Computed properties of LiSbTe2 (P-3m1)

The starting structure is that of CrTe (P6_3/mmc), with Cr replaced by equal parts of Li and Sb in one ordered arrangement.

Method
The geometry is from PBEsol (VASP, 520 eV cutoff) under symmetry constraints. Single-point runs followed with the hybrid HSE06@PBE (GPAW). Values from the machine-learned potential PET-MAD-S 1.6 follow a separate relaxation.

Computing times, on virtual CPUs of a shared server
Method | k-points | One run
PBEsol (VASP) | 8×8×4 | not given
r2SCAN+rVV10 (VASP) | 8×8×4 | not given
HSE06@PBE (GPAW) | 5×5×3 | 76 s on 2 CPUs
PET-MAD-S 1.6 | n/a | under 1 s on 1 CPU
One run is the wall time to compute the 4-atom cell from scratch, at fixed geometry with those k-points, plus any analysis of its bands, orbitals and charges, which differs between methods.

The HSE06@PBE k-mesh misses a band edge, which was reached by a step of 0.36 eV along the PBEsol bands. Spin-orbit coupling is left out of the properties listed below, though the crystal holds Te. In PBEsol, the valence edge lies off the points of symmetry and was only roughly located, which at times puts the hole mass 10% or more off.

Structure
The crystal is trigonal (P-3m1). Its primitive cell in POSCAR format:
LiSbTe2
1.0
4.2649 0 0
-2.1324 3.6935 0
0 0 6.9694
Li Sb Te
1 1 2
Direct
0 0 0
0 0 0.5
0.6667 0.3333 0.2375
0.3333 0.6667 0.7625

Li has 6 Te at 2.97 Å; Sb has 6 Te at 3.07 Å.

Stability
At 0 K, PBEsol finds no imaginary vibration at the zone centre.

Properties
Property | Method and value
Band gap (eV) | PBEsol gives 0.55, HSE06@PBE gives 0.96
Formation energy (eV/atom) | PBEsol gives −0.442, PET-MAD-S 1.6 gives −0.510
Volume per atom (Å³) | PBEsol gives 27.45, PET-MAD-S 1.6 gives 28.36
Bulk modulus (GPa) | PBEsol gives 35, PET-MAD-S 1.6 gives 30
Harmonic-mean electron mass (m_e) | PBEsol gives 0.127
Harmonic-mean hole mass (m_e) | PBEsol gives 0.27

In PBEsol the gap is indirect; the valence edge is mainly Te p; the conduction edge is mainly Sb p and Te s.

Experiment
A sample of this composition has been made, with a cell that fits Fm-3m (Evain et al., 1992).